Crystal record: CdPtSn (F-43m)

This crystal was derived from MgPtSn (F-43m) by replacing Mg by Cd.

Method
Structure relaxed by r2SCAN in our DFT code. Also run on that structure: RPA@r2SCAN (VASP). Relaxed separately: the hybrid HSE06 (our DFT code) and PBEsol (our DFT code).

Computing times, on virtual CPUs of a shared AMD EPYC server
Method | k-points | One run
r2SCAN (our DFT code) | 11×11×11 | 32 s on 1 CPU
r2SCAN (VASP) | 11×11×11 | not given
PBEsol (our DFT code) | 11×11×11 | 19 s on 1 CPU
r2SCAN+rVV10 (VASP) | 11×11×11 | not given
SCAN+rVV10 (VASP) | 11×11×11 | not given
HSE06 (our DFT code) | 9×9×9 | 72 s on 4 CPUs
RPA@r2SCAN (VASP) | n/a | not given
One run is the wall time to compute the 3-atom cell from scratch, at fixed geometry with those k-points, plus any analysis of its bands, orbitals and charges, which differs between methods. The RPA's time for a cell covers about twenty starts of its program, on the primitive cell and several k-meshes, which count as one run.

The RPA's numerical error is about 5 meV per atom in a crystal with a clear gap and 15 in one without, or at times three times that, so it doesn't resolve smaller differences. HSE06 tends to make a metal's bands too wide and its moments too large, so a GGA is often nearer to measurement. The density of states is a broadened average over interpolated bands, and can be 20% or more from the value at the Fermi level itself.

Structure
The crystal is cubic (F-43m). Its primitive cell in POSCAR format:
CdPtSn
1.0
0 3.1933 3.1933
3.1933 0 3.1933
3.1933 3.1933 0
Cd Sn Pt
1 1 1
Direct
0 0 0
0.5 0.5 0.5
0.75 0.75 0.75

Properties
Formation energy (eV/atom): r2SCAN gives −0.443, HSE06 gives −0.496, PBEsol gives −0.405, RPA@r2SCAN gives −0.430
Volume per atom (Å³): r2SCAN gives 21.71, HSE06 gives 21.66, PBEsol gives 21.32
Bulk modulus (GPa): r2SCAN gives 106, HSE06 gives 106, PBEsol gives 109
Density of states at E_F (states/eV per atom): r2SCAN gives 0.38, HSE06 gives 0.34, PBEsol gives 0.40
Shear modulus (GPa): r2SCAN gives 26, HSE06 gives 27, PBEsol gives 26
Debye temperature from elasticity (K): r2SCAN gives 187, HSE06 gives 189, PBEsol gives 186
Highest phonon at Γ (cm⁻¹): HSE06 gives 141, PBEsol gives 143

It has no band gap in r2SCAN. It has none in HSE06 either. The machine-learned potential MACE-MPA-0 disagrees on the bulk modulus, giving 77 GPa.

Stability
At 0 K, PBEsol finds no imaginary vibration at the zone centre.